Relaxed structures: Sr2ZrNbO6

Hydrostatic pressure was applied to Sr2ZrNbO6. The atoms and the lattice relaxed at each pressure.

Sr2ZrNbO6 (P4/mmm), at 3 GPa, relaxed in PBEsol (VASP):
{"group": "P4/mmm", "cell": {"a": 4.051, "c": 8.119}, "sites": [["Nb", "1a", 0, 0, 0], ["O", "2e", 0, 0.5, 0.5], ["O", "2f", 0, 0.5, 0], ["O", "2g", 0, 0, 0.2449], ["Sr", "2h", 0.5, 0.5, 0.2486], ["Zr", "1b", 0, 0, 0.5]]}

Sr2ZrNbO6 (P4/mmm), at 6 GPa, relaxed in PBEsol (VASP):
{"group": "P4/mmm", "cell": {"a": 4.031, "c": 8.078}, "sites": [["Nb", "1a", 0, 0, 0], ["O", "2e", 0, 0.5, 0.5], ["O", "2f", 0, 0.5, 0], ["O", "2g", 0, 0, 0.245], ["Sr", "2h", 0.5, 0.5, 0.2489], ["Zr", "1b", 0, 0, 0.5]]}

Sr2ZrNbO6 (P4/mmm), at 12 GPa, relaxed in PBEsol (VASP):
{"group": "P4/mmm", "cell": {"a": 3.993, "c": 8.002}, "sites": [["Nb", "1a", 0, 0, 0], ["O", "2e", 0, 0.5, 0.5], ["O", "2f", 0, 0.5, 0], ["O", "2g", 0, 0, 0.2452], ["Sr", "2h", 0.5, 0.5, 0.2493], ["Zr", "1b", 0, 0, 0.5]]}
